Tetragonal Hf2RhZn from first principles

The starting structure is a calculated one from the Alexandria database (agm001139192).

How was it computed?
Our DFT code relaxed the cell in r2SCAN, with our DFT code's soft PAW datasets, plane waves to 500 eV, Gaussian smearing of 0.1 eV. That geometry also served for the hybrid HSE06 (our DFT code). A copy was also relaxed with PBEsol (our DFT code) and the machine-learned potential PET-OMAD-S.

Computing times, on virtual CPUs of a shared AMD EPYC server
Method | k-points | One run
r2SCAN (our DFT code) | 12×12×6 | 49 s on 1 CPU
r2SCAN (VASP) | 12×12×6 | not given
PBEsol (our DFT code) | 12×12×6 | 79 s on 1 CPU
rMGGAC (VASP) | 12×12×6 | not given
r2SCAN+SOC (our DFT code) | 12×12×6 | 59 s on 2 CPUs
HSE06 (our DFT code) | 10×10×5 | 46 s on 4 CPUs
HISS (our DFT code) | 10×10×5 | 49 s on 4 CPUs
PET-OMAD-S | n/a | under 1 s on 1 CPU
PBEsol+DMFT (w2dynamics) | 16×16×8 | not given
One run is the wall time to compute the 4-atom cell from scratch, at fixed geometry with those k-points, plus any analysis of its bands, orbitals and charges, which differs between methods. DMFT's k-points and times are for primitive cells, which can have fewer atoms, and one run covers its bands and all the iterations of its loop.

HSE06 tends to make a metal's bands too wide and its moments too large, so a GGA is often nearer to measurement. The density of states is a broadened average over interpolated bands, and can be 20% or more from the value at the Fermi level itself.

Where are the atoms?
{"space_group": "P4/mmm (No. 123)", "abc_angstrom": [3.298, 3.298, 6.422], "angles": [90, 90, 90], "sites": [["Zn", "1d", 0.5, 0.5, 0.5], ["Rh", "1c", 0.5, 0.5, 0], ["Hf", "2g", 0, 0, 0.2451]]}

What does the calculation predict?
Property | Method and value
Formation energy (eV/atom) | r2SCAN gives −0.548, PBEsol gives −0.518, PET-OMAD-S gives −0.505
Volume per atom (Å³) | r2SCAN gives 17.47, PBEsol gives 17.12, PET-OMAD-S gives 17.22
Bulk modulus (GPa) | PBEsol gives 154, PET-OMAD-S gives 137
Density of states at E_F (states/eV per atom) | r2SCAN gives 0.55, HSE06 gives 0.44, PBEsol gives 0.58
Shear modulus (GPa) | PBEsol gives 48, PET-OMAD-S gives 30
Debye temperature from elasticity (K) | PBEsol gives 253, PET-OMAD-S gives 200
Highest phonon at Γ (cm⁻¹) | PBEsol gives 166, PET-OMAD-S gives 166

It has no band gap in r2SCAN, and the states at the Fermi level are mainly Hf d and Rh d. It has none in HSE06 or HISS either. Dynamical mean-field theory (PBEsol+DMFT in w2dynamics; U = 4.5 eV and J = 0.67 eV on Rh d) describes the paramagnet at 600 K. Such results depend on U and J. The paramagnet is a Fermi liquid. It has a mass enhancement of 1.0 and no large unscreened d moment.

What is known of its stability?
At 0 K, PBEsol finds no imaginary vibration at the zone centre, though PET-OMAD-S finds it unstable, with imaginary vibration in a supercell of 16 atoms (down to 58i cm⁻¹).